Relaxed structures: SnGe3

Biaxial strain was applied to SnGe3 in the (0001) plane. Positive strain is tensile. The atoms and the rest of the lattice relaxed, so that the only stress is the imposed one.

SnGe3 (P-3m1), relaxed in PBE (VASP):
{"group": "P-3m1", "cell": {"a": 4.239, "c": 13.935}, "sites": [["Ge", "2c", 0, 0, 0.0899], ["Ge", "2d", "1/3", "2/3", 0.6731], ["Ge", "2d", "1/3", "2/3", 0.8541], ["Sn", "2c", 0, 0, 0.3974]]}

SnGe3 (P-3m1), +1.5% biaxial strain in the (0001) plane, relaxed in PBEsol (our DFT code):
{"group": "P-3m1", "cell": {"a": 4.226, "c": 13.605}, "sites": [["Ge", "2c", 0, 0, 0.0905], ["Ge", "2d", "1/3", "2/3", 0.6724], ["Ge", "2d", "1/3", "2/3", 0.8549], ["Sn", "2c", 0, 0, 0.3965]]}

SnGe3 (P-3m1), +1.5% biaxial strain in the (0001) plane, relaxed in PBE (CP2K):
{"group": "P-3m1", "cell": {"a": 4.302, "c": 13.867}, "sites": [["Ge", "2c", 0, 0, 0.0902], ["Ge", "2d", "1/3", "2/3", 0.6724], ["Ge", "2d", "1/3", "2/3", 0.8546], ["Sn", "2c", 0, 0, 0.3964]]}

SnGe3 (P-3m1), +3% biaxial strain in the (0001) plane, relaxed in PBEsol (our DFT code):
{"group": "P-3m1", "cell": {"a": 4.288, "c": 13.542}, "sites": [["Ge", "2c", 0, 0, 0.091], ["Ge", "2d", "1/3", "2/3", 0.6712], ["Ge", "2d", "1/3", "2/3", 0.8551], ["Sn", "2c", 0, 0, 0.3959]]}

SnGe3 (P-3m1), +3% biaxial strain in the (0001) plane, relaxed in PBE (CP2K):
{"group": "P-3m1", "cell": {"a": 4.366, "c": 13.81}, "sites": [["Ge", "2c", 0, 0, 0.0906], ["Ge", "2d", "1/3", "2/3", 0.6714], ["Ge", "2d", "1/3", "2/3", 0.8548], ["Sn", "2c", 0, 0, 0.3958]]}

SnGe3 (P-3m1), +4.5% biaxial strain in the (0001) plane, relaxed in PBEsol (our DFT code):
{"group": "P-3m1", "cell": {"a": 4.351, "c": 13.483}, "sites": [["Ge", "2c", 0, 0, 0.0914], ["Ge", "2d", "1/3", "2/3", 0.6701], ["Ge", "2d", "1/3", "2/3", 0.8553], ["Sn", "2c", 0, 0, 0.3952]]}

SnGe3 (P-3m1), +4.5% biaxial strain in the (0001) plane, relaxed in PBE (VASP):
{"group": "P-3m1", "cell": {"a": 4.429, "c": 13.74}, "sites": [["Ge", "2c", 0, 0, 0.0913], ["Ge", "2d", "1/3", "2/3", 0.6697], ["Ge", "2d", "1/3", "2/3", 0.8547], ["Sn", "2c", 0, 0, 0.3954]]}

SnGe3 (P-3m1), +4.5% biaxial strain in the (0001) plane, relaxed in r2SCAN (our DFT code):
{"group": "P-3m1", "cell": {"a": 4.356, "c": 13.542}, "sites": [["Ge", "2c", 0, 0, 0.091], ["Ge", "2d", "1/3", "2/3", 0.6705], ["Ge", "2d", "1/3", "2/3", 0.8549], ["Sn", "2c", 0, 0, 0.3952]]}

SnGe3 (P-3m1), +4.5% biaxial strain in the (0001) plane, other dimensions held, relaxed in PBEsol (our DFT code):
{"group": "P-3m1", "cell": {"a": 4.351, "c": 13.687}, "sites": [["Ge", "2c", 0, 0, 0.0909], ["Ge", "2d", "1/3", "2/3", 0.6708], ["Ge", "2d", "1/3", "2/3", 0.8548], ["Sn", "2c", 0, 0, 0.3956]]}

SnGe3 (P-3m1), +4.5% biaxial strain in the (0001) plane, other dimensions held, relaxed in PBE (CP2K):
{"group": "P-3m1", "cell": {"a": 4.429, "c": 13.938}, "sites": [["Ge", "2c", 0, 0, 0.0905], ["Ge", "2d", "1/3", "2/3", 0.671], ["Ge", "2d", "1/3", "2/3", 0.8546], ["Sn", "2c", 0, 0, 0.3956]]}
